Relaxed structures: Ge7C

Biaxial strain was applied to Ge7C in the (010) plane. Positive strain is tensile. The atoms and the rest of the lattice relaxed, so that the only stress is the imposed one.

Ge7C (Pmm2), relaxed in PBEsol (GPAW):
{"group": "Pmm2", "cell": {"a": 3.81, "b": 7.677, "c": 5.407}, "sites": [["C", "1b", 0, 0.5, 0.0075], ["Ge", "1a", 0, 0, 0.9988], ["Ge", "1c", 0.5, 0, 0.721], ["Ge", "1d", 0.5, 0.5, 0.8163], ["Ge", "2g", 0, 0.2858, 0.226], ["Ge", "2h", 0.5, 0.2723, 0.5022]]}

Ge7C (Pmm2), +1% biaxial strain in the (010) plane, relaxed in r2SCAN (VASP):
{"group": "Pmm2", "cell": {"a": 3.853, "b": 7.645, "c": 5.451}, "sites": [["C", "1b", 0, 0.5, 0.0107], ["Ge", "1a", 0, 0, 0.9956], ["Ge", "1c", 0.5, 0, 0.7251], ["Ge", "1d", 0.5, 0.5, 0.8114], ["Ge", "2g", 0, 0.2845, 0.2284], ["Ge", "2h", 0.5, 0.2701, 0.5002]]}

Ge7C (Pmm2), +1% biaxial strain in the (010) plane, relaxed in PBEsol (GPAW):
{"group": "Pmm2", "cell": {"a": 3.848, "b": 7.642, "c": 5.461}, "sites": [["C", "1b", 0, 0.5, 0.0081], ["Ge", "1a", 0, 0, 0.9968], ["Ge", "1c", 0.5, 0, 0.7223], ["Ge", "1d", 0.5, 0.5, 0.8169], ["Ge", "2g", 0, 0.2856, 0.227], ["Ge", "2h", 0.5, 0.2727, 0.5009]]}

Ge7C (Pmm2), +2% biaxial strain in the (010) plane, relaxed in r2SCAN (VASP):
{"group": "Pmm2", "cell": {"a": 3.891, "b": 7.618, "c": 5.505}, "sites": [["C", "1b", 0, 0.5, 0.0116], ["Ge", "1a", 0, 0, 0.9942], ["Ge", "1c", 0.5, 0, 0.7262], ["Ge", "1d", 0.5, 0.5, 0.8116], ["Ge", "2g", 0, 0.2843, 0.229], ["Ge", "2h", 0.5, 0.2703, 0.4992]]}

Ge7C (Pmm2), +2% biaxial strain in the (010) plane, relaxed in PBEsol (GPAW):
{"group": "Pmm2", "cell": {"a": 3.886, "b": 7.609, "c": 5.515}, "sites": [["C", "1b", 0, 0.5, 0.0088], ["Ge", "1a", 0, 0, 0.9949], ["Ge", "1c", 0.5, 0, 0.7233], ["Ge", "1d", 0.5, 0.5, 0.8177], ["Ge", "2g", 0, 0.2854, 0.2279], ["Ge", "2h", 0.5, 0.2732, 0.4998]]}

Ge7C (Pmm2), +3% biaxial strain in the (010) plane, relaxed in r2SCAN (VASP):
{"group": "Pmm2", "cell": {"a": 3.93, "b": 7.594, "c": 5.559}, "sites": [["C", "1b", 0, 0.5, 0.0125], ["Ge", "1a", 0, 0, 0.9927], ["Ge", "1c", 0.5, 0, 0.7273], ["Ge", "1d", 0.5, 0.5, 0.8118], ["Ge", "2g", 0, 0.2841, 0.2296], ["Ge", "2h", 0.5, 0.2704, 0.4982]]}

Ge7C (Pmm2), +3% biaxial strain in the (010) plane, relaxed in PBEsol (GPAW):
{"group": "Pmm2", "cell": {"a": 3.924, "b": 7.574, "c": 5.569}, "sites": [["C", "1b", 0, 0.5, 0.0094], ["Ge", "1a", 0, 0, 0.9932], ["Ge", "1c", 0.5, 0, 0.7249], ["Ge", "1d", 0.5, 0.5, 0.8183], ["Ge", "2g", 0, 0.2852, 0.2287], ["Ge", "2h", 0.5, 0.2735, 0.4985]]}

Ge7C (Pmm2), +3% biaxial strain in the (010) plane, other dimensions held, relaxed in r2SCAN (VASP):
{"group": "Pmm2", "cell": {"a": 3.93, "b": 7.673, "c": 5.559}, "sites": [["C", "1b", 0, 0.5, 0.0132], ["Ge", "1a", 0, 0, 0.9931], ["Ge", "1c", 0.5, 0, 0.7264], ["Ge", "1d", 0.5, 0.5, 0.8107], ["Ge", "2g", 0, 0.2846, 0.2293], ["Ge", "2h", 0.5, 0.27, 0.499]]}

Ge7C (Pmm2), +3% biaxial strain in the (010) plane, other dimensions held, relaxed in PBEsol (GPAW):
{"group": "Pmm2", "cell": {"a": 3.924, "b": 7.677, "c": 5.569}, "sites": [["C", "1b", 0, 0.5, 0.0105], ["Ge", "1a", 0, 0, 0.994], ["Ge", "1c", 0.5, 0, 0.7237], ["Ge", "1d", 0.5, 0.5, 0.8166], ["Ge", "2g", 0, 0.2858, 0.228], ["Ge", "2h", 0.5, 0.2726, 0.4996]]}
